Relaxed structures: Ba2YTaO6

A uniaxial stress strained Ba2YTaO6 along [110]. Positive strain is tensile. The atoms and the rest of the lattice relaxed, so that the only stress is the imposed one.

Ba2YTaO6 (P4/mmm), -2% uniaxial strain along [110], relaxed in PBEsol (VASP):
{"group": "Cmmm", "cell": {"a": 8.259, "b": 8.461, "c": 4.229}, "sites": [["Ba", "4f", 0.25, 0.25, 0.5], ["O", "2c", 0, 0.5, 0.5], ["O", "2d", 0, 0, 0.5], ["O", "4g", 0.2346, 0.5, 0], ["O", "4i", 0, 0.2673, 0], ["Ta", "2b", 0, 0.5, 0], ["Y", "2a", 0, 0, 0]]}

Ba2YTaO6 (P4/mmm), -1% uniaxial strain along [110], relaxed in PBEsol (VASP):
{"group": "Cmmm", "cell": {"a": 8.344, "b": 8.445, "c": 4.221}, "sites": [["Ba", "4f", 0.25, 0.25, 0.5], ["O", "2c", 0, 0.5, 0.5], ["O", "2d", 0, 0, 0.5], ["O", "4g", 0.2338, 0.5, 0], ["O", "4i", 0, 0.2672, 0], ["Ta", "2b", 0, 0.5, 0], ["Y", "2a", 0, 0, 0]]}

Ba2YTaO6 (P4/mmm), +1% uniaxial strain along [110], relaxed in PBEsol (VASP):
{"group": "Cmmm", "cell": {"a": 8.413, "b": 8.512, "c": 4.205}, "sites": [["Ba", "4f", 0.25, 0.25, 0.5], ["O", "2c", 0, 0.5, 0.5], ["O", "2d", 0, 0, 0.5], ["O", "4g", 0.2331, 0, 0], ["O", "4i", 0, 0.2321, 0], ["Ta", "2a", 0, 0, 0], ["Y", "2b", 0, 0.5, 0]]}

Ba2YTaO6 (P4/mmm), +2% uniaxial strain along [110], relaxed in PBEsol (VASP):
{"group": "Cmmm", "cell": {"a": 8.398, "b": 8.597, "c": 4.197}, "sites": [["Ba", "4f", 0.25, 0.25, 0.5], ["O", "2c", 0, 0.5, 0.5], ["O", "2d", 0, 0, 0.5], ["O", "4g", 0.2333, 0, 0], ["O", "4i", 0, 0.2312, 0], ["Ta", "2a", 0, 0, 0], ["Y", "2b", 0, 0.5, 0]]}

Ba2YTaO6 (P4/mmm), +2% uniaxial strain along [110], other dimensions held, relaxed in PBEsol (VASP):
{"group": "Cmmm", "cell": {"a": 8.428, "b": 8.597, "c": 4.212}, "sites": [["Ba", "4f", 0.25, 0.25, 0.5], ["O", "2c", 0, 0.5, 0.5], ["O", "2d", 0, 0, 0.5], ["O", "4g", 0.233, 0, 0], ["O", "4i", 0, 0.2311, 0], ["Ta", "2a", 0, 0, 0], ["Y", "2b", 0, 0.5, 0]]}
